Ta2Mo4RuIr (Pmmm)

This crystal was built from W2Mo4RuIr (Pmmm; itself made from Mo6RuIr by substitution) by replacing W by Ta.

The geometry is from r2SCAN (500 eV cutoff) under symmetry constraints. Values from the hybrid HSE06 and the machine-learned potential PET-OMat-S follow a separate relaxation.

Computing times, on virtual CPUs of a shared AMD EPYC server
Method | k-points | One run
r2SCAN | 8×8×8 | 86 s on 1 CPU
HSE06 | 7×7×7 | 41 s on 8 CPUs
PET-OMat-S | n/a | under 1 s on 1 CPU
One run is the wall time to compute the 8-atom cell from scratch, at fixed geometry with those k-points, plus any analysis of its bands, orbitals and charges, which differs between methods.

HSE06 tends to make a metal's bands too wide and its moments too large, so a GGA is often nearer to measurement. The density of states is a broadened average over interpolated bands, and can be 20% or more from the value at the Fermi level itself.

The crystal is orthorhombic (Pmmm). Its primitive cell in POSCAR format:
Ta2Mo4RuIr
1.0
5.0759 0 0
0 4.995 0
0 0 4.996
Mo Ru Ta Ir
4 1 2 1
Direct
0 0.5 0.7502
0.5 0.2481 0
0 0.5 0.2498
0.5 0.7519 0
0 0 0
0.7503 0 0.5
0.2497 0 0.5
0.5 0.5 0.5

Formation energy (eV/atom): r2SCAN gives −0.146, HSE06 gives −0.149, PET-OMat-S gives −0.148
Volume per atom (Å³): r2SCAN gives 15.83, HSE06 gives 15.64, PET-OMat-S gives 16.06
Bulk modulus (GPa): r2SCAN gives 275, HSE06 gives 288, PET-OMat-S gives 245
Density of states within 0.4 eV of E_F (states/eV per atom): r2SCAN gives 0.97, HSE06 gives 0.75
Shear modulus (GPa): r2SCAN gives 115, HSE06 gives 119, PET-OMat-S gives 100
Debye temperature from elasticity (K): r2SCAN gives 385, HSE06 gives 392, PET-OMat-S gives 361

It has no band gap in r2SCAN. It has none in HSE06 either.

At 0 K, PBEsol in a DFT program finds no imaginary vibration at the zone centre.